PbSi6C7 (R3m)

PbSi6C7 was modelled from SnSi6C7 (R3m; itself made from SiC by substitution) by replacing Sn by Ge, then replacing Ge by Pb.

Method
The DFT code relaxed the cell in PBE, with the DFT code's soft PAW datasets, plane waves to 420 eV, Gaussian smearing of 0.1 eV. That geometry also served for the hybrid B3LYP. A copy was also relaxed with the machine-learned potential MACE-MPA-0.

Computing times, on virtual CPUs of a shared Intel Xeon (Granite Rapids) server
Method | k-points | One run
PBE | 11×11×11 | 4.1 min on 1 CPU
r2SCAN+rVV10 | 11×11×11 | 2.7 min on 2 CPUs
B3LYP | 6×6×6 | 3.7 min on 4 CPUs
MACE-MPA-0 | n/a | under 1 s on 1 CPU
One run is the wall time to compute the 14-atom cell from scratch, at fixed geometry with those k-points, plus any analysis of its bands, orbitals and charges, which differs between methods.

Spin-orbit coupling is left out of the properties listed below, though the crystal holds Pb. The formation energy's elemental references include diamond-cubic C.

Structure
The crystal is trigonal (R3m). Its primitive cell in extended XYZ format, in Å:
14
Lattice="-1.5907 0 -2.7552 -1.5907 0 2.7552 1.5907 18.4106 0.9184" pbc="T T T"
C 0 8.445 0
C 0 13.442 0
C -1.591 3.403 -0.918
C 0 10.958 1.837
C -1.591 0.888 0.918
C -1.591 5.93 0.918
C -1.591 16.844 0.918
Si 0 10.342 0
Si -1.591 5.306 -0.918
Si 0 12.866 1.837
Si -1.591 2.785 0.918
Si -1.591 7.826 0.918
Si 0 0.27 0
Pb 0 15.761 0

Si has 4 C at 1.84 to 1.94 Å; Pb has 4 C at 2.13 to 2.32 Å.

Properties
Band gap (eV): PBE gives 0.16, B3LYP gives 1.49
Formation energy (eV/atom): PBE gives 0.114, MACE-MPA-0 gives 0.054
Volume per atom (Å³): PBE gives 11.53, MACE-MPA-0 gives 11.61
Bulk modulus (GPa): MACE-MPA-0 gives 204

Stability
At 0 K, MACE-MPA-0 finds no imaginary vibration in a supercell of 56 atoms. In PBE it is unstable against its elements.